Computed properties of Cs3Rb2CuSbAs (R3m)

Cs3Rb2CuSbAs was derived from Cs3Rb2CuSb2 (R-3m) by replacing 50% of the Sb by Bi in an ordered pattern, then replacing Bi by As.

Method
Structure relaxed by HSE06 in the program VASP. Also run on that structure: G0W0@HSE06 (VASP). Relaxed separately: r2SCAN (VASP).

Computing times, on virtual CPUs of a shared Intel Xeon server
Method | k-points | One run
HSE06 (VASP) | 3×3×3 | 5.9 min on 12 CPUs
r2SCAN (VASP) | 5×5×5 | 5.1 min on 4 CPUs
revTPSS (VASP) | 5×5×5 | 11 min on 2 CPUs
HLE17 (VASP) | 5×5×5 | 11 min on 2 CPUs
LC-ωPBE (VASP) | 3×3×3 | 5.6 min on 8 CPUs
G0W0@HSE06 (VASP) | 2×2×2 | 22 min on 16 CPUs
evGW@r2SCAN (VASP) | 2×2×2 | 14 min on 16 CPUs
One run is the wall time to compute the 8-atom cell from scratch, at fixed geometry with those k-points, plus any analysis of its bands, orbitals and charges, which differs between methods. Semilocal runs correct the energies, forces and stresses of HSE06 (VASP) for a coarse k-mesh, and a single run's time leaves them out.

The G0W0@HSE06 gap is rough, as its basis and k-mesh aren't fully converged. Spin-orbit coupling is left out of the properties listed below, though the crystal holds Sb. The HSE06 k-mesh is coarse, which can put its gap about 0.05 eV off.

Structure
The crystal is trigonal (R3m). Its primitive cell in extended XYZ format, in Å:
8
Lattice="-3.1361 5.4319 0 3.1361 5.4319 0 -3.1361 -1.8106 -9.4886" pbc="T T T"
Cu -3.136 1.811 -4.919
Rb 0 3.621 -1.288
Rb -3.136 5.432 -8.003
As -3.136 1.811 -7.239
Sb 0 7.243 -2.358
Cs 0 3.621 -9.445
Cs 0 3.621 -5.494
Cs -3.136 5.432 -3.953

Stability
At 0 K, the machine-learned potential PET-OMat-S finds no imaginary vibration in a supercell of 32 atoms.

Properties
Band gap (eV): HSE06 gives 1.45, G0W0@HSE06 gives 1.90, r2SCAN gives 1.32
Formation energy (eV/atom): HSE06 gives −0.387, r2SCAN gives −0.470
Volume per atom (Å³): HSE06 gives 40.41, r2SCAN gives 39.75
Harmonic-mean electron mass (m_e): HSE06 gives 0.204, r2SCAN gives 0.227

In HSE06 the gap is indirect. evGW@r2SCAN tends to overestimate gaps. The self-consistent evGW@r2SCAN in the program VASP gives a band gap of 2.00 eV. LC-ωPBE typically makes a semiconductor's gap 4.5 eV too wide. The hybrid LC-ωPBE in the program VASP disagrees on the band gap, giving 5.76 eV. Local-orbital PBEsol in the program SIESTA disagrees on the band gap, giving 0.67 eV.